Relaxed structures: HfCoNiSi2

One point defect at a time was put into HfCoNiSi2: Hf vacancy; Co-on-Hf antisite. The perfect cell has 30 atoms. Its lattice was held, and the atoms relaxed.

A neutral Hf vacancy in HfCoNiSi2 (C2/m), 30-atom cell, relaxed in r2SCAN:
29
Lattice="2.6679 0 -6.9011 5.1622 -5.5494 0.0198 -5.1622 -5.5494 -0.0198" pbc="T T T"
Si 3.745 -9.267 -6.491
Si 3.705 -5.549 -6.483
Si 3.745 -1.831 -6.491
Ni 4.941 -7.403 -6.024
Ni -0.227 -5.549 -6.025
Ni 4.941 -3.696 -6.024
Hf -3.13 -5.549 -5.161
Hf 2.014 -7.395 -5.141
Hf 2.014 -3.703 -5.141
Co -0.898 -7.413 -4.326
Co 4.232 -5.549 -4.348
Co -0.898 -3.686 -4.326
Si 0.259 -5.549 -3.858
Si 0.226 -9.297 -3.823
Si 0.226 -1.802 -3.823
Si 2.413 -9.294 -3.017
Si 2.435 -5.549 -3.037
Si 2.413 -1.804 -3.017
Co 3.533 -7.429 -2.593
Co -1.548 -5.549 -2.61
Co 3.533 -3.67 -2.593
Hf 0.635 -7.411 -1.752
Hf 0.635 -3.688 -1.752
Ni -2.225 -7.435 -0.859
Ni -2.225 -3.663 -0.859
Ni 2.862 -5.549 -0.847
Si -1.027 -9.308 -0.465
Si -1.027 -1.79 -0.465
Si -1.078 -5.549 -0.432

A neutral Hf vacancy in HfCoNiSi2 (C2/m), 30-atom cell, relaxed in PBEsol:
29
Lattice="2.6639 0 -6.886 5.1492 -5.5359 0.0177 -5.1492 -5.5359 -0.0177" pbc="T T T"
Si 3.739 -9.244 -6.476
Si 3.696 -5.536 -6.467
Si 3.739 -1.828 -6.476
Ni 4.936 -7.384 -6.011
Ni -0.222 -5.536 -6.011
Ni 4.936 -3.688 -6.011
Hf -3.122 -5.536 -5.15
Hf 2.009 -7.383 -5.132
Hf 2.009 -3.689 -5.132
Co -0.895 -7.397 -4.315
Co 4.222 -5.536 -4.34
Co -0.895 -3.675 -4.315
Si 0.261 -5.536 -3.85
Si 0.227 -9.276 -3.811
Si 0.227 -1.796 -3.811
Si 2.407 -9.275 -3.01
Si 2.427 -5.536 -3.035
Si 2.407 -1.797 -3.01
Co 3.52 -7.411 -2.59
Co -1.539 -5.536 -2.602
Co 3.52 -3.661 -2.59
Hf 0.637 -7.392 -1.747
Hf 0.637 -3.679 -1.747
Ni -2.216 -7.42 -0.853
Ni -2.216 -3.652 -0.853
Ni 2.849 -5.536 -0.848
Si -1.023 -9.291 -0.467
Si -1.023 -1.781 -0.467
Si -1.075 -5.536 -0.431

A neutral Co-on-Hf antisite in HfCoNiSi2 (C2/m), 30-atom cell, spin-polarized, relaxed in r2SCAN:
30
Lattice="2.6679 0 -6.9011 5.1622 -5.5494 0.0198 -5.1622 -5.5494 -0.0198" pbc="T T T"
Si 3.736 -9.26 -6.467
Si 3.736 -1.839 -6.467
Si 3.712 -5.549 -6.443
Ni 4.933 -7.404 -6.015
Ni -0.246 -5.549 -6.007
Ni 4.933 -3.694 -6.015
Hf -3.128 -5.549 -5.168
Hf 1.99 -7.393 -5.106
Hf 1.99 -3.706 -5.106
Co -0.929 -7.408 -4.316
Co 4.222 -5.549 -4.3
Co -0.929 -3.691 -4.316
Si 0.217 -9.258 -3.833
Si 0.22 -5.549 -3.826
Si 0.217 -1.841 -3.833
Si 2.42 -9.257 -3.001
Si 2.409 -5.549 -3.004
Si 2.42 -1.842 -3.001
Co 3.55 -7.406 -2.545
Co -1.584 -5.549 -2.55
Co 6.118 -5.549 -2.52
Co 3.55 -3.692 -2.545
Hf 0.629 -7.401 -1.717
Hf 0.629 -3.698 -1.717
Ni -2.243 -7.422 -0.825
Ni 2.867 -5.549 -0.808
Ni -2.243 -3.677 -0.825
Si -1.049 -9.29 -0.428
Si -1.081 -5.549 -0.383
Si -1.049 -1.809 -0.428
